Hexagonal Sm3Co8Sn4 from first principles

The starting structure is Materials Project mp-1209183.

Method
VASP relaxed the atoms and the lattice in PBE, with PBE PAW potentials (Co, Sn_d, Sm_3), a 520 eV cutoff, Gaussian smearing of 0.1 eV and 4×4×4 k-points along the computed cell's own vectors. The spins are collinear and spin–orbit coupling is left out, so no moment has an orbital part. An atom's moment is the part within a sphere round it, so the atoms' moments needn't add up to the cell's. In a test, such moments on V to Ni lay typically 0.2 to 0.4 μB from measured ordered moments.

Computing times, on virtual CPUs of a shared Intel Xeon server
Method | k-points | Work | Runs | Total CPU time
PBE (VASP) | 4×4×4 | 1 cell of 30 atoms, relaxed | 2 | 3.9 h
A total includes any relaxation, mostly from another method's geometry, and further runs for band edges, spin states, other properties or references, whose cells and meshes can differ.

The 4f electrons of Sm are frozen in the core, as in Sm³⁺, so no computed moment includes theirs. By Hund's rules the free ion has 0.71 μB, from spin and orbit together, and a crystal's field can lower that. The PBE formation energy is against the pure elements, each relaxed by the same method, and has no fitted corrections. In a test on known compounds, such values lay typically 0.05 eV per atom from measured enthalpies, and over 0.18 in one case of ten. It doesn't show whether the crystal is stable against other compounds.

Results
Property | Method and value
Net spin moment of the 30-atom cell, without the 4f electrons of Sm | PBE gives 15.05 μB
Formation energy | PBE gives −0.292 eV/atom
Volume | PBE gives 17.51 Å³ per atom

In PBE the state given has antiparallel spins that don't cancel, and no gap or one of under 0.1 eV. Its spins started with sizes of 2.5 μB on Co. The crystal was relaxed from a start with parallel spins. No other order was tried, so the true one is left open. The relaxation kept the symmetry of the atoms and their starting spins. Any distortions of under 0.02 Å were then averaged out.

Structure
The crystal is hexagonal (P63mc). Its 30-atom cell in fractional coordinates:
a, b, c = 8.984, 8.984, 7.516 Å; α, β, γ = 90°, 90°, 120°
Co 0.3333 0.6667 0.4238
Co 0.6667 0.3333 0.9238
Co 0.9041 0.0959 0.2397
Co 0.9041 0.8081 0.2397
Co 0.0959 0.9041 0.7397
Co 0.1919 0.0959 0.2397
Co 0.0959 0.1919 0.7397
Co 0.8081 0.9041 0.7397
Co 0.1572 0.8428 0.0463
Co 0.1572 0.3144 0.0463
Co 0.8428 0.1572 0.5463
Co 0.6856 0.8428 0.0463
Co 0.8428 0.6856 0.5463
Co 0.3144 0.1572 0.5463
Co 0 0 0.9939
Co 0 0 0.4939
Sn 0.3333 0.6667 0.0515
Sn 0.6667 0.3333 0.5515
Sn 0.1705 0.8295 0.4199
Sn 0.1705 0.3411 0.4199
Sn 0.8295 0.1705 0.9199
Sn 0.6589 0.8295 0.4199
Sn 0.8295 0.6589 0.9199
Sn 0.3411 0.1705 0.9199
Sm 0.5288 0.4712 0.2159
Sm 0.5288 0.0576 0.2159
Sm 0.4712 0.5288 0.7159
Sm 0.9424 0.4712 0.2159
Sm 0.4712 0.9424 0.7159
Sm 0.0576 0.5288 0.7159

Spin moments in μB, without the 4f electrons of Sm, in the same order of atoms:
PBE: −0.43 −0.43 1.29 1.29 1.29 1.29 1.29 1.29 1.10 1.10 1.10 1.10 1.10 1.10 1.37 1.37 −0.02 −0.02 −0.01 −0.01 −0.01 −0.01 −0.01 −0.01 −0.07 −0.07 −0.07 −0.07 −0.07 −0.07